Relaxed structures: NaCuAs

One point defect at a time was put into NaCuAs: Na vacancy; Cu-on-As antisite. The perfect cell has 24 atoms. Its lattice was held, and the atoms relaxed.

A neutral Na vacancy in NaCuAs (P63/mmc), 24-atom cell, relaxed in PBE (VASP):
{"group": "P-3m1", "cell": {"a": 8.111, "c": 8.937}, "sites": [["As", "2d", "1/3", "2/3", 0.7526], ["As", "6i", 0.1668, 0.3337, 0.2511], ["Cu", "2d", "1/3", "2/3", 0.2528], ["Cu", "6i", 0.166, 0.3321, 0.7502], ["Na", "1b", 0, 0, 0.5], ["Na", "3e", 0, 0.5, 0], ["Na", "3f", 0, 0.5, 0.5]]}

A neutral Cu-on-As antisite in NaCuAs (P63/mmc), 24-atom cell, relaxed in PBE (VASP):
{"group": "P-6m2", "cell": {"a": 8.111, "c": 8.937}, "sites": [["As", "1d", "1/3", "2/3", 0.5], ["As", "3j", 0.1677, 0.3355, 0], ["As", "3k", 0.3344, 0.1672, 0.5], ["Cu", "1c", "1/3", "2/3", 0], ["Cu", "1e", "2/3", "1/3", 0], ["Cu", "1f", "2/3", "1/3", 0.5], ["Cu", "3j", 0.3227, 0.1613, 0], ["Cu", "3k", 0.1661, 0.3322, 0.5], ["Na", "2g", 0, 0, 0.2534], ["Na", "6n", 0.0073, 0.5037, 0.2532]]}
